Computed properties of CdGeO2 (P4mm)

CdGeO2 was modelled from CdSnO2 (P4mm; itself made from SnO by substitution) by replacing Sn by Ge.

How was it computed?
VASP relaxed the cell in r2SCAN+rVV10, with PBE PAW potentials (O, Ge_d, Cd), a 520 eV cutoff, Gaussian smearing of 0.1 eV. That geometry also served for MS2 (GPAW) and AM05 (Quantum ESPRESSO). A copy was also relaxed with rev-vdW-DF2 (VASP).

Computing times, on virtual CPUs of a shared AMD EPYC server
Method | k-points | One run
r2SCAN+rVV10 (VASP) | 10×10×9 | not given
rev-vdW-DF2 (VASP) | 10×10×9 | not given
AM05 (Quantum ESPRESSO) | 10×10×9 | 2.6 min on 2 CPUs
MS2 (GPAW) | 10×10×9 | not given
One run is the wall time to compute the 4-atom cell from scratch, at fixed geometry with those k-points, plus any analysis of its bands, orbitals and charges, which differs between methods.

A machine-learned potential finds that this structure, once disturbed, distorts and gains at least 220 meV per atom.

Where are the atoms?
The crystal is tetragonal (P4mm). Its primitive cell in POSCAR format:
CdGeO2
1.0
3.6787 0 0
0 3.6787 0
0 0 4.0607
O Cd Ge
2 1 1
Direct
0.5 0 0.031
0 0.5 0.031
0.5 0.5 0.7103
0 0 0.2277

Cd has 4 O at 2.25 Å; Ge has 4 O at 2.01 Å.

What is known of its stability?
At 0 K, rev-vdW-DF2 finds it unstable against strain.

What does the calculation predict?
Property | Method and value
Band gap (eV) | r2SCAN+rVV10 gives 0.73, rev-vdW-DF2 gives 0.76, MS2 gives 0.61, AM05 gives 0.52
Formation energy (eV/atom) | r2SCAN+rVV10 gives −1.009, rev-vdW-DF2 gives −0.968
Volume per atom (Å³) | r2SCAN+rVV10 gives 13.74, rev-vdW-DF2 gives 14.38
Harmonic-mean electron mass (m_e) | r2SCAN+rVV10 gives 0.445, rev-vdW-DF2 gives 0.549
Harmonic-mean hole mass (m_e) | r2SCAN+rVV10 gives 0.96, rev-vdW-DF2 gives 1.13
Highest TO phonon at Γ (cm⁻¹) | rev-vdW-DF2 gives 454

In r2SCAN+rVV10 the gap is indirect.